Relaxed structures: In4AsSb3

In In4AsSb3, a fraction x of the In atoms was replaced by Al. Every composition used one cell of 8 atoms with 4 of these sites, and the atoms and the lattice relaxed.

In4AsSb3 (I-42m), relaxed in r2SCAN (VASP):
{"group": "I-42m", "cell": {"a": 6.449, "c": 12.879}, "sites": [["As", "2b", 0, 0, 0.5], ["In", "8i", 0.2384, 0.2384, 0.6208], ["Sb", "2a", 0, 0, 0], ["Sb", "4d", 0, 0.5, 0.25]]}

In4AsSb3 (I-42m), relaxed in PBEsol (VASP):
{"group": "I-42m", "cell": {"a": 6.416, "c": 12.814}, "sites": [["As", "2a", 0, 0, 0], ["In", "8i", 0.2386, 0.2386, 0.8792], ["Sb", "2b", 0, 0, 0.5], ["Sb", "4d", 0, 0.5, 0.25]]}

In4AsSb3 (I-42m), relaxed in OFR2 (VASP):
{"group": "I-42m", "cell": {"a": 6.404, "c": 12.791}, "sites": [["As", "2b", 0, 0, 0.5], ["In", "8i", 0.2386, 0.2386, 0.6208], ["Sb", "2a", 0, 0, 0], ["Sb", "4d", 0, 0.5, 0.25]]}

AlIn3AsSb3 (Cm), relaxed in PBEsol (VASP):
{"group": "Cm", "cell": {"a": 8.928, "b": 8.948, "c": 7.71, "beta": 125.15}, "sites": [["Al", "2a", 0.2426, 0, 0.0123], ["As", "2a", 0.1304, 0, 0.2419], ["In", "2a", 0.2642, 0.5, 0.0053], ["In", "4b", 0.247, 0.2388, 0.4914], ["Sb", "2a", 0.1106, 0.5, 0.2416], ["Sb", "4b", 0.1295, 0.2385, 0.759]]}

AlIn3AsSb3 (Cm), relaxed in OFR2 (VASP):
{"group": "Cm", "cell": {"a": 8.902, "b": 8.921, "c": 7.687, "beta": 125.13}, "sites": [["Al", "2a", 0.2424, 0, 0.0118], ["As", "2a", 0.1304, 0, 0.2415], ["In", "2a", 0.2642, 0.5, 0.0056], ["In", "4b", 0.2473, 0.2387, 0.4916], ["Sb", "2a", 0.1103, 0.5, 0.2418], ["Sb", "4b", 0.1296, 0.2386, 0.759]]}

Al2In2AsSb3 (C2), relaxed in r2SCAN (VASP):
{"group": "C2", "cell": {"a": 13.885, "b": 6.251, "c": 6.248, "beta": 116.36}, "sites": [["Al", "4c", 0.1191, 0.8873, 0.8833], ["As", "2a", 0, 0.1036, 0], ["In", "4c", 0.1219, 0.3622, 0.3612], ["Sb", "2b", 0, 0.6467, 0.5], ["Sb", "4c", 0.2499, 0.6258, 0.2265]]}

Al2In2AsSb3 (C2), relaxed in PBEsol (VASP):
{"group": "C2", "cell": {"a": 13.848, "b": 6.227, "c": 6.225, "beta": 116.36}, "sites": [["Al", "4c", 0.1191, 0.8872, 0.8832], ["As", "2a", 0, 0.1054, 0], ["In", "4c", 0.122, 0.3623, 0.3617], ["Sb", "2b", 0, 0.6457, 0.5], ["Sb", "4c", 0.2499, 0.6255, 0.2271]]}

Al2In2AsSb3 (C2), relaxed in OFR2 (VASP):
{"group": "C2", "cell": {"a": 13.808, "b": 6.212, "c": 6.21, "beta": 116.36}, "sites": [["Al", "4c", 0.1193, 0.887, 0.884], ["As", "2a", 0, 0.1052, 0], ["In", "4c", 0.1218, 0.3625, 0.3618], ["Sb", "2b", 0, 0.6465, 0.5], ["Sb", "4c", 0.25, 0.1252, 0.7726]]}

Al3InAsSb3 (Cm), relaxed in r2SCAN (VASP):
{"group": "Cm", "cell": {"a": 8.708, "b": 8.688, "c": 7.506, "beta": 125.18}, "sites": [["Al", "2a", 0.0074, 0, 0.4885], ["Al", "4b", 0.004, 0.2364, 0.0097], ["As", "2a", 0.1095, 0, 0.2408], ["In", "2a", 0.4845, 0, 0.4932], ["Sb", "2a", 0.1315, 0.5, 0.2415], ["Sb", "4b", 0.1301, 0.2384, 0.7593]]}

Al3InAsSb3 (Cm), relaxed in PBEsol (VASP):
{"group": "Cm", "cell": {"a": 8.686, "b": 8.668, "c": 7.488, "beta": 125.2}, "sites": [["Al", "2a", 0.0073, 0, 0.4885], ["Al", "4b", 0.0039, 0.2366, 0.0097], ["As", "2a", 0.1105, 0, 0.2414], ["In", "2a", 0.4848, 0, 0.4933], ["Sb", "2a", 0.131, 0.5, 0.2415], ["Sb", "4b", 0.1298, 0.2388, 0.759]]}

Al3InAsSb3 (Cm), relaxed in OFR2 (VASP):
{"group": "Cm", "cell": {"a": 8.661, "b": 8.642, "c": 7.468, "beta": 125.18}, "sites": [["Al", "2a", 0.0072, 0, 0.4887], ["Al", "4b", 0.004, 0.2367, 0.0096], ["As", "2a", 0.1101, 0, 0.2412], ["In", "2a", 0.4846, 0, 0.4931], ["Sb", "2a", 0.1312, 0.5, 0.2418], ["Sb", "4b", 0.13, 0.2388, 0.759]]}

Al4AsSb3 (I-42m), relaxed in r2SCAN (VASP):
{"group": "I-42m", "cell": {"a": 6.057, "c": 12.097}, "sites": [["Al", "8i", 0.2364, 0.2364, 0.8799], ["As", "2a", 0, 0, 0], ["Sb", "2b", 0, 0, 0.5], ["Sb", "4d", 0, 0.5, 0.25]]}

Al4AsSb3 (I-42m), relaxed in OFR2 (VASP):
{"group": "I-42m", "cell": {"a": 6.029, "c": 12.045}, "sites": [["Al", "8i", 0.2366, 0.2366, 0.8798], ["As", "2a", 0, 0, 0], ["Sb", "2b", 0, 0, 0.5], ["Sb", "4d", 0, 0.5, 0.25]]}
